Relaxed structures: FeCoPtNi

Films of FeCoPtNi with (11-20) faces were cut to different thicknesses. Each has the bulk's composition, and bare surfaces. The in-plane lattice was held at the bulk's, and all atoms relaxed.

FeCoPtNi (R3m), spin-polarized, relaxed in PBEsol:
{"group": "R3m", "cell": {"a": 2.603, "c": 24.767}, "sites": [["Co", "3a", 0, 0, 0.751], ["Fe", "3a", 0, 0, 0.0045], ["Ni", "3a", 0, 0, 0.4947], ["Pt", "3a", 0, 0, 0.2499]]}

FeCoPtNi (R3m), spin-polarized, relaxed in r2SCAN:
{"group": "R3m", "cell": {"a": 2.642, "c": 24.814}, "sites": [["Co", "3a", 0, 0, 0.7511], ["Fe", "3a", 0, 0, 0.0043], ["Ni", "3a", 0, 0, 0.4947], ["Pt", "3a", 0, 0, 0.2498]]}

The (11-20) surface of FeCoPtNi (R3m), 3.9 Å film, spin-polarized, relaxed in PBEsol:
12
Lattice="8.3903 0.0084 0 -0.812 4.4347 0 0 0 15.6095" pbc="T T F"
Pt 1.906 1.084 6.446
Fe 7.9 2.108 6.634
Ni 4.293 0.024 6.667
Co 5.677 3.426 6.723
Co 6.019 1.231 7.805
Ni 3.843 2.243 7.805
Pt 1.483 3.288 7.805
Fe 7.565 4.408 7.805
Ni 4.293 0.024 8.943
Co 5.677 3.426 8.886
Fe 7.9 2.108 8.975
Pt 1.906 1.084 9.163

The (11-20) surface of FeCoPtNi (R3m), 3.9 Å film, spin-polarized, relaxed in r2SCAN:
12
Lattice="8.4144 -0.0098 0 -0.824 4.5006 0 0 0 15.6095" pbc="T T F"
Pt 1.897 1.113 6.425
Fe 7.935 2.112 6.605
Ni 4.305 0.031 6.661
Co 5.683 3.419 6.703
Co 6.042 1.229 7.805
Ni 3.825 2.31 7.805
Pt 1.487 3.353 7.805
Fe 7.583 4.438 7.805
Ni 4.305 0.031 8.949
Co 5.683 3.419 8.907
Fe 7.935 2.112 9.004
Pt 1.897 1.113 9.184

The (11-20) surface of FeCoPtNi (R3m), 5.2 Å film, spin-polarized, relaxed in PBEsol:
16
Lattice="8.3903 0.0084 0 -0.812 4.4347 0 0 0 16.9143" pbc="T T F"
Pt 1.889 1.081 6.422
Ni 4.307 0.008 6.748
Fe 7.868 2.149 6.671
Co 5.669 3.434 6.85
Ni 3.863 2.199 7.722
Pt 1.492 3.288 7.713
Co 6.055 1.189 7.787
Fe 7.561 4.432 7.774
Fe 7.967 2.215 9.14
Co 5.649 3.406 9.127
Pt 1.898 1.071 9.201
Ni 3.457 4.417 9.192
Co 6.075 1.217 10.065
Ni 3.901 2.226 10.166
Fe 7.462 4.366 10.243
Pt 1.483 3.299 10.493

The (11-20) surface of FeCoPtNi (R3m), 5.2 Å film, spin-polarized, relaxed in r2SCAN:
16
Lattice="8.4144 -0.0098 0 -0.824 4.5006 0 0 0 16.9143" pbc="T T F"
Pt 1.886 1.072 6.408
Fe 7.902 2.129 6.558
Ni 4.318 0.002 6.772
Co 5.683 3.478 6.864
Co 6.077 1.253 7.748
Ni 3.851 2.227 7.719
Pt 1.475 3.309 7.665
Fe 7.584 4.482 7.77
Fe 7.996 2.232 9.145
Pt 1.887 1.059 9.249
Co 5.665 3.504 9.166
Ni 3.439 4.478 9.195
Co 6.095 1.228 10.051
Ni 3.906 2.253 10.143
Fe 7.49 4.379 10.357
Pt 1.474 3.323 10.506

The (11-20) surface of FeCoPtNi (R3m), 6.5 Å film, spin-polarized, relaxed in PBEsol:
20
Lattice="8.3903 0.0084 0 -0.812 4.4347 0 0 0 18.219" pbc="T T F"
Pt 1.89 1.078 6.425
Ni 4.313 0.049 6.743
Fe 7.843 2.105 6.666
Co 5.686 3.442 6.838
Pt 1.478 3.285 7.678
Ni 3.868 2.244 7.779
Fe 7.546 4.415 7.803
Co 6.047 1.201 7.861
Pt 1.937 1.081 9.11
Fe 7.95 2.197 9.11
Co 5.639 3.337 9.11
Ni 3.485 4.416 9.11
Co 6.047 1.201 10.358
Ni 3.868 2.244 10.44
Fe 7.546 4.415 10.416
Pt 1.478 3.285 10.541
Co 5.686 3.442 11.382
Ni 4.313 0.049 11.476
Fe 7.843 2.105 11.553
Pt 1.89 1.078 11.794

The (11-20) surface of FeCoPtNi (R3m), 6.5 Å film, spin-polarized, relaxed in r2SCAN:
20
Lattice="8.4144 -0.0098 0 -0.824 4.5006 0 0 0 18.219" pbc="T T F"
Pt 1.927 1.08 6.424
Fe 7.874 2.066 6.604
Ni 4.341 0.032 6.739
Co 5.706 3.455 6.828
Pt 1.471 3.314 7.663
Ni 3.863 2.292 7.798
Fe 7.573 4.445 7.782
Co 6.036 1.245 7.86
Ni 4.28 -0.004 9.11
Pt 1.924 1.087 9.11
Fe 7.959 2.204 9.11
Co 5.603 3.487 9.11
Co 6.036 1.245 10.359
Ni 3.863 2.292 10.421
Fe 7.573 4.445 10.437
Pt 1.471 3.314 10.556
Co 5.706 3.455 11.391
Ni 4.341 0.032 11.48
Fe 7.874 2.066 11.615
Pt 1.927 1.08 11.795

The (11-20) surface of FeCoPtNi (R3m), 7.8 Å film, spin-polarized, relaxed in PBEsol:
24
Lattice="8.3903 0.0084 0 -0.812 4.4347 0 0 0 19.5238" pbc="T T F"
Pt 1.901 1.079 6.394
Fe 7.841 2.105 6.663
Ni 4.308 0.038 6.767
Co 5.68 3.429 6.897
Pt 1.467 3.285 7.668
Ni 3.869 2.24 7.831
Fe 7.543 4.429 7.801
Co 6.049 1.197 7.874
Ni 4.3 0.004 9.148
Pt 1.914 1.082 9.088
Fe 7.925 2.209 9.128
Co 5.663 3.357 9.181
Co 6.069 1.14 10.343
Ni 3.894 2.222 10.375
Pt 1.508 3.299 10.436
Fe 7.519 4.426 10.395
Co 5.643 3.414 11.649
Ni 4.275 0.022 11.692
Fe 7.949 2.211 11.723
Pt 1.873 1.068 11.855
Co 6.086 1.212 12.627
Ni 3.902 2.255 12.757
Fe 7.435 4.323 12.861
Pt 1.495 3.297 13.13
